ZrTi5N6 (C2/m)

The starting structure is that of TiN (Fm-3m), with 1/6 of the Ti replaced by Zr in one ordered arrangement.

Structure relaxed by PBEsol in a DFT program. Relaxed separately: the machine-learned potential PET-MAD-S 1.6.

Computing times, on virtual CPUs of a shared Intel Xeon (Granite Rapids) server
Method | k-points | One run
PBEsol | 10×5×10 | 75 s on 2 CPUs
r2SCAN+rVV10 | 10×5×10 | 2.4 min on 2 CPUs
PET-MAD-S 1.6 | n/a | under 1 s on 1 CPU
One run is the wall time to compute the 12-atom cell from scratch, at fixed geometry with those k-points, plus any analysis of its bands, orbitals and charges, which differs between methods.

The density of states is a broadened average over interpolated bands, and can be 20% or more from the value at the Fermi level itself.

The crystal is monoclinic (C2/m). Its primitive cell in extended XYZ format, in Å:
12
Lattice="0 3.0186 0 -1.3876 0 5.8809 6.592 -1.5093 0.0002" pbc="T T T"
N 1.439 1.509 3.444
N 6.257 1.509 1.393
N 3.765 0 2.437
N 3.129 0 5.393
N 2.075 1.509 0.488
N -1.052 0 4.489
Ti 3.423 1.509 3.944
Ti 1.781 0 1.937
Ti 0 1.509 0
Ti 4.125 1.509 0.937
Ti 1.079 0 4.944
Zr -0.694 1.509 2.94

Formation energy (eV/atom): PBEsol gives −1.894, PET-MAD-S 1.6 gives −1.958
Volume per atom (Å³): PBEsol gives 9.75, PET-MAD-S 1.6 gives 10.03
Bulk modulus (GPa): PBEsol gives 288, PET-MAD-S 1.6 gives 242
Density of states within 0.4 eV of E_F (states/eV per atom): PBEsol gives 0.40
Shear modulus (GPa): PBEsol gives 188, PET-MAD-S 1.6 gives 148
Highest phonon at Γ (cm⁻¹): PBEsol gives 631, PET-MAD-S 1.6 gives 595

It has no band gap in PBEsol, and the states at the Fermi level are mainly Ti d.

At 0 K, PBEsol finds no imaginary vibration at the zone centre.